Relaxed structures: CdCO3

In CdCO3, a fraction x of the Cd atoms was replaced by Mg. Every composition used one cell of 10 atoms with 2 of these sites, and the atoms and the lattice relaxed.

MgCdC2O6 (R-3), relaxed in PBEsol (VASP):
{"group": "R-3", "cell": {"a": 4.802, "c": 15.471}, "sites": [["C", "6c", 0, 0, 0.2449], ["Cd", "3a", 0, 0, 0], ["Mg", "3b", 0, 0, 0.5], ["O", "18f", 0.0284, 0.746, 0.2453]]}
